Relaxed structures: Li

The outermost plane of Li on both faces of a (110) film of Li was replaced by Mg, Sc or Cd. The film has 7 atoms in its cell. They relaxed, at the in-plane lattice that an earlier step gave it.

A (110) film of Li, about 11 Å thick, relaxed in PBEsol (VASP):
7
Lattice="3.0656 0 0 0 4.3354 0 0 0 22.1673" pbc="T T F"
Li 1.533 2.168 6.512
Li 0 0 8.055
Li 1.533 2.168 9.522
Li 0 0 11.084
Li 1.533 2.168 12.646
Li 0 0 14.113
Li 1.533 2.168 15.656

A (110) film of Li, about 11 Å thick, with Mg for the outermost Li, relaxed in PBEsol (VASP):
7
Lattice="3.0656 0 0 0 4.3354 0 0 0 22.166" pbc="T T F"
Mg 1.533 2.168 6.563
Li 0 0 8.016
Li 1.533 2.168 9.574
Li 0 0 11.083
Li 1.533 2.168 12.592
Li 0 0 14.15
Mg 1.533 2.168 15.603

A (110) film of Li, about 11 Å thick, with Sc for the outermost Li, relaxed in PBEsol (VASP):
7
Lattice="3.0656 0 0 0 4.3354 0 0 0 22.166" pbc="T T F"
Sc 1.533 2.168 6.435
Li 0 0 8.08
Li 1.533 2.168 9.511
Li 0 0 11.083
Li 1.533 2.168 12.655
Li 0 0 14.086
Sc 1.533 2.168 15.731

A (110) film of Li, about 11 Å thick, with Cd for the outermost Li, relaxed in PBEsol (VASP):
7
Lattice="3.0656 0 0 0 4.3354 0 0 0 22.166" pbc="T T F"
Cd 1.533 2.168 6.81
Li 0 0 7.918
Li 1.533 2.168 9.594
Li 0 0 11.083
Li 1.533 2.168 12.572
Li 0 0 14.248
Cd 1.533 2.168 15.356
